Orthorhombic Ba2In6BiSb from first principles

This crystal was modelled from BaIn3Bi (I4mm) by replacing 50% of the Bi by Sb in an ordered pattern.

Structure relaxed by PBEsol in our DFT code. Relaxed separately: the hybrid HSE06 (our DFT code), the machine-learned potential PET-OMat-S and r2SCAN (our DFT code).

Computing times, on virtual CPUs of a shared Intel Xeon server
Method | k-points | One run
PBEsol (our DFT code) | 7×6×7 | 4.2 min on 1 CPU
MS-B86bl (VASP) | 7×6×7 | not given
r2SCAN (our DFT code) | 7×6×7 | 2 min on 2 CPUs
HSE06 (our DFT code) | 7×6×7 | 2.9 min on 16 CPUs
PET-OMat-S | n/a | under 1 s on 1 CPU
One run is the wall time to compute the 10-atom cell from scratch, at fixed geometry with those k-points, plus any analysis of its bands, orbitals and charges, which differs between methods.

HSE06 tends to make a metal's bands too wide and its moments too large, so a GGA is often nearer to measurement. The density of states is a broadened average over interpolated bands, and can be 20% or more from the value at the Fermi level itself.

The crystal is orthorhombic (Amm2). Its primitive cell in extended XYZ format, in Å:
10
Lattice="4.8523 4.8523 0 4.8579 -4.8579 0 -2.4262 -2.4262 -6.6522" pbc="T T T"
In 2.429 -2.429 -1.732
In 2.426 2.426 -1.641
In 2.46 -4.879 -3.324
In 2.398 0.021 -3.324
In 4.879 -2.46 -3.324
In -0.021 -2.398 -3.324
Ba 2.426 2.426 -6.617
Ba 2.429 -2.429 -6.606
Sb 0 0 -5.336
Bi 4.855 -0.003 -5.355

Property | PBEsol | HSE06 | PET-OMat-S | r2SCAN
Formation energy (eV/atom) | −0.356 | −0.395 | −0.342 | −0.444
Volume per atom (Å³) | 31.36 | 32.74 | 34.17 | 32.66
Bulk modulus (GPa) | n/a | n/a | 30 | n/a
Density of states within 0.4 eV of E_F (states/eV per atom) | 0.46 | 0.37 | n/a | 0.41

It has no band gap in PBEsol, and the states at the Fermi level are mainly In p and In s. It has none in HSE06 either.

At 0 K, PBEsol finds a vibration that is very soft or unstable.